Relaxed structures: In3GaP2Sb2

The amount of Sn in In3GaP2Sb2 was varied, by putting it in place of one In atom (next to 3 P and 1 Sb) in cells of 32 and 16 atoms. In each cell the atoms and the lattice relaxed.

In3GaP2Sb2 (P3m1), relaxed in r2SCAN (VASP):
{"group": "P3m1", "cell": {"a": 4.317, "c": 14.259}, "sites": [["Ga", "1b", "1/3", "2/3", 0.9992], ["In", "1b", "1/3", "2/3", 0.5005], ["In", "1c", "2/3", "1/3", 0.266], ["In", "1c", "2/3", "1/3", 0.7365], ["P", "1b", "1/3", "2/3", 0.681], ["P", "1c", "2/3", "1/3", 0.4451], ["Sb", "1b", "1/3", "2/3", 0.1852], ["Sb", "1c", "2/3", "1/3", 0.9364]]}

In3GaP2Sb2 (P3m1), relaxed in PBEsol (VASP):
{"group": "P3m1", "cell": {"a": 4.3, "c": 14.167}, "sites": [["Ga", "1b", "1/3", "2/3", 0.9985], ["In", "1b", "1/3", "2/3", 0.5006], ["In", "1c", "2/3", "1/3", 0.2672], ["In", "1c", "2/3", "1/3", 0.7351], ["P", "1b", "1/3", "2/3", 0.6816], ["P", "1c", "2/3", "1/3", 0.4463], ["Sb", "1b", "1/3", "2/3", 0.1851], ["Sb", "1c", "2/3", "1/3", 0.9356]]}

In3GaP2Sb2 (P3m1), relaxed in SOGGA (VASP):
{"group": "P3m1", "cell": {"a": 4.283, "c": 14.111}, "sites": [["Ga", "1b", "1/3", "2/3", 0.9984], ["In", "1b", "1/3", "2/3", 0.5006], ["In", "1c", "2/3", "1/3", 0.2676], ["In", "1c", "2/3", "1/3", 0.7349], ["P", "1b", "1/3", "2/3", 0.6817], ["P", "1c", "2/3", "1/3", 0.4466], ["Sb", "1b", "1/3", "2/3", 0.1849], ["Sb", "1c", "2/3", "1/3", 0.9354]]}

Sn substituting for In (next to 3 P and 1 Sb) in In3GaP2Sb2 (P3m1), 8.33% Sn, spin-polarized, relaxed in r2SCAN (VASP):
{"group": "P3m1", "cell": {"a": 8.69, "c": 14.178}, "sites": [["Ga", "1b", "1/3", "2/3", 0.0004], ["Ga", "3d", 0.3349, 0.1675, 0.9987], ["In", "1a", 0, 0, 0.2668], ["In", "1b", "1/3", "2/3", 0.4991], ["In", "3d", 0.0014, 0.5007, 0.7364], ["In", "3d", 0.3343, 0.1672, 0.4992], ["In", "3d", 0.5003, 0.0006, 0.2654], ["P", "1a", 0, 0, 0.4473], ["P", "1b", "1/3", "2/3", 0.681], ["P", "3d", 0.3388, 0.1694, 0.6816], ["P", "3d", 0.5, 0, 0.4458], ["Sb", "1a", 0, 0, 0.937], ["Sb", "1b", "1/3", "2/3", 0.1869], ["Sb", "3d", 0.0011, 0.5005, 0.9369], ["Sb", "3d", 0.3324, 0.1662, 0.1859], ["Sn", "1a", 0, 0, 0.7319]]}

Sn substituting for In (next to 3 P and 1 Sb) in In3GaP2Sb2 (P3m1), 8.33% Sn, spin-polarized, relaxed in PBEsol (VASP):
{"group": "P3m1", "cell": {"a": 8.651, "c": 14.091}, "sites": [["Ga", "1b", "1/3", "2/3", 0.0008], ["Ga", "3d", 0.3353, 0.1676, 0.9982], ["In", "1a", 0, 0, 0.267], ["In", "1b", "1/3", "2/3", 0.4983], ["In", "3d", 0.002, 0.501, 0.736], ["In", "3d", 0.3341, 0.167, 0.499], ["In", "3d", 0.5005, 0.001, 0.2658], ["P", "1a", 0, 0, 0.4477], ["P", "1b", "1/3", "2/3", 0.6807], ["P", "3d", 0.3379, 0.169, 0.6818], ["P", "3d", 0.5001, 0.0001, 0.4465], ["Sb", "1a", 0, 0, 0.937], ["Sb", "1b", "1/3", "2/3", 0.1876], ["Sb", "3d", 0.0015, 0.5008, 0.9366], ["Sb", "3d", 0.3323, 0.1662, 0.1857], ["Sn", "1a", 0, 0, 0.7321]]}

Sn substituting for In (next to 3 P and 1 Sb) in In3GaP2Sb2 (P3m1), 8.33% Sn, spin-polarized, relaxed in SOGGA (VASP):
{"group": "P3m1", "cell": {"a": 8.609, "c": 14.009}, "sites": [["Ga", "1b", "1/3", "2/3", 0.0009], ["Ga", "3d", 0.335, 0.1675, 0.9977], ["In", "1a", 0, 0, 0.2679], ["In", "1b", "1/3", "2/3", 0.498], ["In", "3d", 0.0022, 0.5011, 0.7358], ["In", "3d", 0.3343, 0.1671, 0.4992], ["In", "3d", 0.5007, 0.0014, 0.2661], ["P", "1a", 0, 0, 0.4487], ["P", "1b", "1/3", "2/3", 0.6806], ["P", "3d", 0.3381, 0.1691, 0.6822], ["P", "3d", 0.5002, 0.0003, 0.4469], ["Sb", "1a", 0, 0, 0.9361], ["Sb", "1b", "1/3", "2/3", 0.1876], ["Sb", "3d", 0.0017, 0.5008, 0.9365], ["Sb", "3d", 0.3319, 0.166, 0.1854], ["Sn", "1a", 0, 0, 0.7312]]}

Sn substituting for In (next to 3 P and 1 Sb) in In3GaP2Sb2 (P3m1), 16.7% Sn, spin-polarized, relaxed in r2SCAN (VASP):
16
Lattice="4.3715 0 0 -2.1857 3.7858 0 0 0 28.1218" pbc="T T T"
Ga 0 2.524 -0.001
Sb 0 2.524 2.661
In 2.186 1.262 3.768
P 2.186 1.262 6.339
In 0 2.524 7.049
P 0 2.524 9.648
Sn 2.186 1.262 10.276
Sb 2.186 1.262 13.14
Ga 0 2.524 13.989
Sb 0 2.524 16.639
In 2.186 1.262 17.759
P 2.186 1.262 20.31
In 0 2.524 21.073
P 0 2.524 23.647
In 2.186 1.262 24.396
Sb 2.186 1.262 27.253

Sn substituting for In (next to 3 P and 1 Sb) in In3GaP2Sb2 (P3m1), 16.7% Sn, spin-polarized, relaxed in PBEsol (VASP):
16
Lattice="4.3527 0 0 -2.1763 3.7695 0 0 0 27.9378" pbc="T T T"
Ga 0 2.513 0
Sb 0 2.513 2.65
In 2.176 1.257 3.753
P 2.176 1.257 6.311
In 0 2.513 7
P 0 2.513 9.584
Sn 2.176 1.257 10.196
Sb 2.176 1.257 13.046
Ga 0 2.513 13.888
Sb 0 2.513 16.527
In 2.176 1.257 17.642
P 2.176 1.257 20.183
In 0 2.513 20.932
P 0 2.513 23.497
In 2.176 1.257 24.233
Sb 2.176 1.257 27.074

Sn substituting for In (next to 3 P and 1 Sb) in In3GaP2Sb2 (P3m1), 16.7% Sn, spin-polarized, relaxed in SOGGA (VASP):
16
Lattice="4.3368 0 0 -2.1684 3.7558 0 0 0 27.7779" pbc="T T T"
Ga 0 2.504 0.001
Sb 0 2.504 2.64
In 2.168 1.252 3.743
P 2.168 1.252 6.291
In 0 2.504 6.963
P 0 2.504 9.536
Sn 2.168 1.252 10.127
Sb 2.168 1.252 12.963
Ga 0 2.504 13.796
Sb 0 2.504 16.424
In 2.168 1.252 17.539
P 2.168 1.252 20.07
In 0 2.504 20.809
P 0 2.504 23.364
In 2.168 1.252 24.09
Sb 2.168 1.252 26.921
